Relaxed structures: CsO

In CsO, one O atom in 16 was replaced by P or S. All runs used one cell of 32 atoms, in which the atoms and the lattice relaxed.

CsO (Cmce), relaxed in r2SCAN+rVV10:
{"group": "Cmce", "cell": {"a": 7.504, "b": 7.61, "c": 7.141}, "sites": [["Cs", "8e", 0.25, 0.1619, 0.75], ["O", "8f", 0, 0.0783, 0.4372]]}

P substituting for O in CsO (Cmce), 1 in 16, spin-polarized, relaxed in HSE06:
32
Lattice="-7.6481 0.0825 -7.3359 7.6481 0.0825 -7.3359 0 -8.0189 7.423" pbc="T T T"
O -0.081 -0.488 -10.548
Cs -1.896 -2.535 -9.127
Cs 1.952 -2.698 -9.043
O -0.001 -4.476 -7.775
O -3.824 -0.489 -7.791
O 3.824 -0.536 -7.812
O -0.078 -3.305 -6.884
Cs -1.947 -5.204 -5.583
Cs 1.96 -1.139 -5.483
Cs 5.688 -1.139 -5.483
Cs 1.793 -4.982 -5.267
Cs -5.886 -1.448 -5.283
Cs -1.762 -1.448 -5.283
O -3.824 -3.4 -4.098
O 0.008 -7.359 -4.048
O 3.824 -3.202 -4.029
O -3.824 -4.599 -3.246
O 0.081 -0.57 -3.212
O 3.824 -4.377 -3.135
Cs 1.954 -6.724 -1.865
Cs 5.694 -6.724 -1.865
Cs -5.825 -6.526 -1.941
Cs -1.823 -6.526 -1.941
Cs 1.896 -2.617 -1.792
Cs -1.952 -2.781 -1.707
O 0.001 -4.558 -0.44
O 3.824 -7.357 0.468
O 0.078 -3.388 0.452
P -3.824 -7.277 0.67
Cs 1.947 -5.287 1.753
Cs -1.793 -5.064 2.069
O -0.008 -7.442 3.288

P substituting for O in CsO (Cmce), 1 in 16, spin-polarized, relaxed in PBEsol:
32
Lattice="-7.5274 0.0685 -7.2241 7.5274 0.0685 -7.2241 0 -7.8183 7.297" pbc="T T T"
O -0.078 -0.505 -10.382
Cs -1.858 -2.469 -8.999
Cs 1.924 -2.609 -8.923
O 0.021 -4.402 -7.675
O -3.764 -0.5 -7.685
O 3.764 -0.549 -7.709
O -0.095 -3.234 -6.776
Cs -1.917 -5.13 -5.497
Cs 1.927 -1.152 -5.403
Cs 5.601 -1.152 -5.403
Cs 1.741 -4.888 -5.181
Cs -5.784 -1.444 -5.224
Cs -1.743 -1.444 -5.224
O -3.764 -3.316 -4.054
O 0.016 -7.175 -4.016
O 3.764 -3.134 -3.983
O -3.764 -4.506 -3.181
O 0.078 -0.573 -3.157
O 3.764 -4.304 -3.075
Cs 1.928 -6.535 -1.852
Cs 5.599 -6.535 -1.852
Cs -5.735 -6.351 -1.901
Cs -1.792 -6.351 -1.901
Cs 1.858 -2.537 -1.775
Cs -1.924 -2.678 -1.698
O -0.021 -4.47 -0.451
O 0.095 -3.303 0.448
O 3.764 -7.175 0.461
P -3.764 -7.084 0.668
Cs 1.917 -5.198 1.727
Cs -1.741 -4.956 2.044
O -0.016 -7.244 3.208

P substituting for O in CsO (Cmce), 1 in 16, spin-polarized, relaxed in r2SCAN:
32
Lattice="-7.6427 0.0712 -7.3131 7.6427 0.0712 -7.3131 0 -7.9376 7.3887" pbc="T T T"
O -0.075 -0.519 -10.519
Cs -1.893 -2.505 -9.096
Cs 1.951 -2.667 -9.038
O 0.008 -4.467 -7.768
O 3.821 -0.559 -7.8
O -3.821 -0.479 -7.74
O -0.084 -3.278 -6.868
Cs -1.947 -5.195 -5.569
Cs 1.954 -1.162 -5.477
Cs 5.689 -1.162 -5.477
Cs -5.869 -1.455 -5.291
Cs -1.774 -1.455 -5.291
Cs 1.759 -4.941 -5.226
O 0.019 -7.288 -4.061
O -3.821 -3.371 -4.106
O 3.821 -3.166 -4.014
O -3.821 -4.583 -3.237
O 0.075 -0.59 -3.206
O 3.821 -4.359 -3.108
Cs 1.956 -6.645 -1.867
Cs 5.687 -6.645 -1.867
Cs -5.82 -6.469 -1.94
Cs -1.823 -6.469 -1.94
Cs 1.893 -2.576 -1.783
Cs -1.951 -2.738 -1.725
O -0.008 -4.538 -0.455
O 0.084 -3.349 0.445
O 3.821 -7.284 0.46
P -3.821 -7.171 0.681
Cs 1.947 -5.266 1.744
Cs -1.759 -5.012 2.087
O -0.019 -7.359 3.252

P substituting for O in CsO (Cmce), 1 in 16, spin-polarized, relaxed in r2SCAN+rVV10:
32
Lattice="-7.5899 0.0661 -7.2318 7.5899 0.0661 -7.2318 0 -7.8304 7.302" pbc="T T T"
O -0.068 -0.531 -10.403
Cs 1.936 -2.63 -8.953
Cs -1.88 -2.468 -8.99
O 0.013 -4.426 -7.69
O 3.795 -0.566 -7.723
O -3.795 -0.464 -7.635
O -0.081 -3.235 -6.798
Cs -1.935 -5.144 -5.51
Cs 1.938 -1.162 -5.425
Cs 5.652 -1.162 -5.425
Cs -5.818 -1.441 -5.247
Cs -1.772 -1.441 -5.247
Cs 1.722 -4.871 -5.146
O -3.795 -3.328 -4.074
O 0.023 -7.192 -4.028
O 3.795 -3.12 -3.969
O -3.795 -4.537 -3.205
O 0.068 -0.597 -3.171
O 3.795 -4.311 -3.065
Cs -5.776 -6.391 -1.917
Cs -1.814 -6.391 -1.917
Cs 1.943 -6.552 -1.85
Cs 5.647 -6.552 -1.85
Cs 1.88 -2.534 -1.758
Cs -1.936 -2.696 -1.722
O -0.013 -4.492 -0.459
O 0.081 -3.301 0.434
O 3.795 -7.188 0.451
P -3.795 -7.043 0.693
Cs 1.935 -5.21 1.722
Cs -1.722 -4.937 2.086
O -0.023 -7.258 3.204

S substituting for O in CsO (Cmce), 1 in 16, relaxed in HSE06:
32
Lattice="-7.6477 0.0508 -7.3072 7.6477 0.0508 -7.3072 0 -7.9318 7.3608" pbc="T T T"
O -0.041 -0.539 -10.512
Cs 1.932 -2.692 -9.058
Cs -1.908 -2.58 -9.114
O -3.824 -0.554 -7.826
O 3.824 -0.555 -7.766
O -0.008 -4.478 -7.747
O -0.075 -3.299 -6.866
Cs -1.952 -5.174 -5.535
Cs 1.95 -1.167 -5.464
Cs 5.698 -1.167 -5.464
Cs -5.858 -1.389 -5.352
Cs -1.79 -1.389 -5.352
Cs 1.77 -5 -5.286
O 0.016 -7.307 -4.057
O -3.824 -3.367 -4.084
O 3.824 -3.246 -4.049
O -3.824 -4.56 -3.221
O 3.824 -4.422 -3.158
O 0.041 -0.589 -3.205
Cs -5.811 -6.55 -1.907
Cs -1.837 -6.55 -1.907
Cs 1.941 -6.661 -1.84
Cs 5.707 -6.661 -1.84
Cs -1.932 -2.743 -1.75
Cs 1.908 -2.631 -1.807
O 0.008 -4.529 -0.44
O 0.075 -3.35 0.441
O 3.824 -7.295 0.461
S -3.824 -7.204 0.606
Cs 1.952 -5.225 1.772
Cs -1.77 -5.051 2.022
O -0.016 -7.358 3.251

S substituting for O in CsO (Cmce), 1 in 16, relaxed in PBEsol:
32
Lattice="-7.5302 0.0425 -7.2007 7.5302 0.0425 -7.2007 0 -7.7386 7.246" pbc="T T T"
O -0.042 -0.55 -10.351
Cs -1.87 -2.505 -8.99
Cs 1.906 -2.604 -8.939
O 0.012 -4.401 -7.653
O -3.765 -0.553 -7.712
O 3.765 -0.565 -7.67
O -0.091 -3.225 -6.764
Cs -1.924 -5.093 -5.454
Cs 1.916 -1.173 -5.389
Cs 5.614 -1.173 -5.389
Cs -5.759 -1.386 -5.292
Cs -1.772 -1.386 -5.292
Cs 1.719 -4.898 -5.188
O 0.027 -7.126 -4.02
O -3.765 -3.28 -4.043
O 3.765 -3.165 -4.005
O -3.765 -4.467 -3.162
O 0.042 -0.593 -3.151
O 3.765 -4.336 -3.098
Cs -5.72 -6.374 -1.872
Cs -1.81 -6.374 -1.872
Cs 1.913 -6.479 -1.822
Cs 5.617 -6.479 -1.822
Cs 1.87 -2.547 -1.79
Cs -1.906 -2.647 -1.739
O -0.012 -4.444 -0.453
O 0.091 -3.268 0.437
O 3.765 -7.116 0.458
S -3.765 -7.005 0.614
Cs 1.924 -5.136 1.747
Cs -1.719 -4.94 2.012
O -0.027 -7.169 3.181

S substituting for O in CsO (Cmce), 1 in 16, relaxed in r2SCAN:
32
Lattice="-7.6447 0.0427 -7.2865 7.6447 0.0427 -7.2865 0 -7.8591 7.3317" pbc="T T T"
O -0.041 -0.563 -10.482
Cs -1.904 -2.551 -9.088
Cs 1.933 -2.66 -9.046
O -3.822 -0.554 -7.772
O 3.822 -0.577 -7.756
O 0.003 -4.469 -7.742
O -0.081 -3.272 -6.852
Cs -1.953 -5.163 -5.526
Cs 1.944 -1.183 -5.457
Cs 5.701 -1.183 -5.457
Cs -5.843 -1.397 -5.353
Cs -1.802 -1.397 -5.353
Cs 1.745 -4.961 -5.247
O 0.026 -7.24 -4.065
O -3.822 -3.337 -4.091
O 3.822 -3.207 -4.039
O -3.822 -4.545 -3.213
O 0.041 -0.606 -3.195
O 3.822 -4.401 -3.136
Cs -5.808 -6.489 -1.906
Cs -1.837 -6.489 -1.906
Cs 1.942 -6.592 -1.844
Cs 5.703 -6.592 -1.844
Cs -1.933 -2.703 -1.76
Cs 1.904 -2.594 -1.802
O -0.003 -4.512 -0.456
O 0.081 -3.315 0.434
O 3.822 -7.229 0.455
S -3.822 -7.107 0.619
Cs 1.953 -5.206 1.761
Cs -1.745 -5.004 2.039
O -0.026 -7.283 3.222

S substituting for O in CsO (Cmce), 1 in 16, relaxed in r2SCAN+rVV10:
32
Lattice="-7.5933 0.0372 -7.2055 7.5933 0.0372 -7.2055 0 -7.7513 7.2449" pbc="T T T"
O -0.038 -0.576 -10.365
Cs 1.921 -2.625 -8.956
Cs -1.892 -2.515 -8.985
O 0.005 -4.426 -7.665
O 3.797 -0.587 -7.681
O -3.797 -0.538 -7.67
O -0.08 -3.228 -6.782
Cs -1.941 -5.112 -5.469
Cs 1.927 -1.183 -5.405
Cs 5.666 -1.183 -5.405
Cs -5.795 -1.386 -5.303
Cs -1.798 -1.386 -5.303
Cs 1.712 -4.892 -5.171
O -3.797 -3.293 -4.058
O 0.028 -7.146 -4.031
O 3.797 -3.161 -3.996
O -3.797 -4.499 -3.181
O 0.038 -0.614 -3.16
O 3.797 -4.353 -3.095
Cs -5.767 -6.404 -1.885
Cs -1.826 -6.404 -1.885
Cs 1.929 -6.502 -1.828
Cs 5.664 -6.502 -1.828
Cs -1.921 -2.662 -1.75
Cs 1.892 -2.552 -1.78
O -0.005 -4.463 -0.46
O 3.797 -7.133 0.442
O 0.08 -3.265 0.424
S -3.797 -6.98 0.628
Cs 1.941 -5.149 1.737
Cs -1.712 -4.929 2.034
O -0.028 -7.183 3.174
